Tetragonal Mg3AuZn2 from first principles

The starting structure is a calculated one from the Alexandria database (agm003438049).

Method
Structure relaxed by r2SCAN in the program VASP. Relaxed separately: PBEsol (VASP), the machine-learned potential PET-OMat-S and BEEF-vdW (VASP).

Computing times, on virtual CPUs of a shared AMD EPYC server
Method | k-points | One run
r2SCAN (VASP) | 12×12×4 | not given
r2SCAN (GPAW) | 12×12×4 | 3.3 min on 8 CPUs
PBEsol (VASP) | 12×12×4 | not given
BEEF-vdW (VASP) | 12×12×4 | not given
HSE06 (VASP) | 12×12×4 | not given
PET-OMat-S | n/a | under 1 s on 1 CPU
One run is the wall time to compute the 6-atom cell from scratch, at fixed geometry with those k-points, plus any analysis of its bands, orbitals and charges, which differs between methods. HSE06 (VASP) takes its exact exchange from every second k-point along each axis.

BEEF-vdW is a GGA with nonlocal correlation for dispersion forces, fitted with surface chemistry in mind. The density of states is a broadened average over interpolated bands, and can be 20% or more from the value at the Fermi level itself.

Structure
The crystal is tetragonal (P4/mmm). Its primitive cell in JSON:
{"lattice_angstrom": [[3.3017, 0.0, 0.0], [0.0, 3.3017, 0.0], [0.0, 0.0, 9.5424]], "species": ["Mg", "Mg", "Mg", "Zn", "Zn", "Au"], "fractional": [[0.0, 0.0, 0.0], [0.0, 0.0, 0.3367], [0.0, 0.0, 0.6633], [0.5, 0.5, 0.1662], [0.5, 0.5, 0.8338], [0.5, 0.5, 0.5]]}

Properties
Property | r2SCAN | PBEsol | PET-OMat-S | BEEF-vdW
Formation energy (eV/atom) | −0.264 | −0.252 | −0.272 | −0.254
Volume per atom (Å³) | 17.34 | 17.27 | 17.99 | 18.43
Bulk modulus (GPa) | n/a | 65 | 59 | 54
Density of states at E_F (states/eV per atom) | 0.27 | 0.30 | n/a | 0.31
Highest phonon at Γ (cm⁻¹) | n/a | 268 | 254 | 246

It has no band gap in r2SCAN. It has none in HSE06 either.

Stability
At 0 K, PET-OMat-S finds a vibration that is very soft or unstable.